Relaxed structures: NiO

In NiO, every Ni atom was replaced by Fe, Cu, Zn or Cd. Each began in the structure of NiO, and the atoms and the lattice relaxed within its symmetry.

CuO (Fm-3m), held on the lattice of NiO, relaxed in PBE (VASP) (doubtful):
{"group": "Fm-3m", "cell": {"a": 4.213}, "sites": [["Cu", "4a", 0, 0, 0], ["O", "4b", 0, 0, 0.5]]}
